Relaxed structures: W3Ni2N

One point defect at a time was put into W3Ni2N: Ni vacancy; N-on-Ni antisite; W vacancy. The perfect cell has 24 atoms. Its lattice was held, and the atoms relaxed.

W3Ni2N (P4132), relaxed in r2SCAN:
{"group": "P4_132", "cell": {"a": 6.625}, "sites": [["N", "4a", 0.125, 0.625, 0.875], ["Ni", "8c", 0.0659, 0.0659, 0.0659], ["W", "12d", 0.0501, 0.875, 0.6999]]}

W3Ni2N (P4132), relaxed in PBEsol:
{"group": "P4_132", "cell": {"a": 6.601}, "sites": [["N", "4a", 0.125, 0.625, 0.875], ["Ni", "8c", 0.0657, 0.0657, 0.0657], ["W", "12d", 0.0498, 0.875, 0.7002]]}

A neutral Ni vacancy in W3Ni2N (P4132), 24-atom cell, relaxed in r2SCAN (doubtful: the result may have an error that comes from the set-up or the analysis):
{"group": "R3", "cell": {"a": 9.369, "c": 11.475}, "sites": [["N", "3a", 0, 0, 0.3761], ["N", "9b", 0.0001, 0.2492, 0.8768], ["Ni", "3a", 0, 0, 0.6835], ["Ni", "9b", 0.0537, 0.5926, 0.7714], ["Ni", "9b", 0.1205, 0.7439, 0.3113], ["W", "9b", 0.0061, 0.4267, 0.3739], ["W", "9b", 0.0568, 0.1917, 0.4913], ["W", "9b", 0.1585, 0.6673, 0.5413], ["W", "9b", 0.1907, 0.0587, 0.2588]]}

A neutral Ni vacancy in W3Ni2N (P4132), 24-atom cell, relaxed in PBEsol (doubtful: the result may have an error that comes from the set-up or the analysis):
{"group": "R3", "cell": {"a": 9.336, "c": 11.434}, "sites": [["N", "3a", 0, 0, 0.3758], ["N", "9b", 0.0839, 0.4172, 0.5431], ["Ni", "3a", 0, 0, 0.6836], ["Ni", "9b", 0.0538, 0.5921, 0.7714], ["Ni", "9b", 0.1204, 0.7439, 0.3114], ["W", "9b", 0.0056, 0.4261, 0.3739], ["W", "9b", 0.0572, 0.1919, 0.4911], ["W", "9b", 0.1589, 0.667, 0.5415], ["W", "9b", 0.1911, 0.0585, 0.2592]]}

A neutral N-on-Ni antisite in W3Ni2N (P4132), 24-atom cell, relaxed in r2SCAN (doubtful: the result may have an error that comes from the set-up or the analysis):
{"group": "R3", "cell": {"a": 9.369, "c": 11.475}, "sites": [["N", "3a", 0, 0, 0.3774], ["N", "3a", 0, 0, 0.966], ["N", "9b", 0.0824, 0.4136, 0.5505], ["Ni", "3a", 0, 0, 0.6902], ["Ni", "9b", 0.0511, 0.5892, 0.7758], ["Ni", "9b", 0.1201, 0.7428, 0.3154], ["W", "9b", 0.0163, 0.4292, 0.3788], ["W", "9b", 0.0563, 0.1898, 0.4941], ["W", "9b", 0.1537, 0.6688, 0.5463], ["W", "9b", 0.1897, 0.0571, 0.2613]]}

A neutral N-on-Ni antisite in W3Ni2N (P4132), 24-atom cell, relaxed in PBEsol (doubtful: the result may have an error that comes from the set-up or the analysis):
{"group": "R3", "cell": {"a": 9.336, "c": 11.434}, "sites": [["N", "3a", 0, 0, 0.3771], ["N", "3a", 0, 0, 0.9694], ["N", "9b", 0.0825, 0.4136, 0.5498], ["Ni", "3a", 0, 0, 0.6905], ["Ni", "9b", 0.0518, 0.5889, 0.7756], ["Ni", "9b", 0.1198, 0.7429, 0.3153], ["W", "9b", 0.0157, 0.4286, 0.3785], ["W", "9b", 0.0568, 0.1902, 0.4938], ["W", "9b", 0.1545, 0.6685, 0.5464], ["W", "9b", 0.1902, 0.057, 0.2617]]}

A neutral W vacancy in W3Ni2N (P4132), 24-atom cell, relaxed in r2SCAN (doubtful: the result may have an error that comes from the set-up or the analysis):
23
Lattice="6.6249 0 0 0 6.6249 0 0 0 6.6249" pbc="T T T"
W 5.782 4.657 0.298
Ni 0.44 0.448 0.445
W 1.279 2.981 0.907
N 4.141 5.826 0.857
Ni 5.371 2.118 1.152
W 2.92 0.813 1.383
W 3.66 4.135 1.985
Ni 1.216 5.414 2.104
N 2.437 2.446 2.52
W 5.361 6.352 2.469
Ni 6.172 3.785 2.851
W 4.141 1.963 3.62
Ni 2.91 6.12 3.775
N 5.845 0.864 4.102
W 1.948 3.604 4.107
Ni 4.572 4.509 4.539
W 0.378 5.876 4.638
W 6.333 2.451 5.26
Ni 2.109 1.195 5.442
W 4.621 0.328 5.792
N 0.828 4.136 5.793
Ni 3.709 2.882 6.165
W 2.499 5.267 6.313

A neutral W vacancy in W3Ni2N (P4132), 24-atom cell, relaxed in PBEsol (doubtful: the result may have an error that comes from the set-up or the analysis):
23
Lattice="6.6014 0 0 0 6.6014 0 0 0 6.6014" pbc="T T T"
W 5.762 4.641 0.297
Ni 0.435 0.442 0.436
W 1.279 2.974 0.906
N 4.126 5.802 0.851
Ni 5.347 2.108 1.151
W 2.916 0.812 1.376
W 3.641 4.119 1.978
Ni 1.215 5.387 2.092
N 2.425 2.433 2.517
W 5.336 6.327 2.462
Ni 6.149 3.77 2.842
W 4.126 1.955 3.606
Ni 2.905 6.102 3.759
N 5.826 0.867 4.083
W 1.941 3.595 4.094
Ni 4.557 4.496 4.526
W 0.371 5.857 4.624
W 6.311 2.443 5.245
Ni 2.103 1.192 5.421
W 4.611 0.327 5.77
N 0.825 4.121 5.772
Ni 3.695 2.875 6.147
W 2.489 5.248 6.292
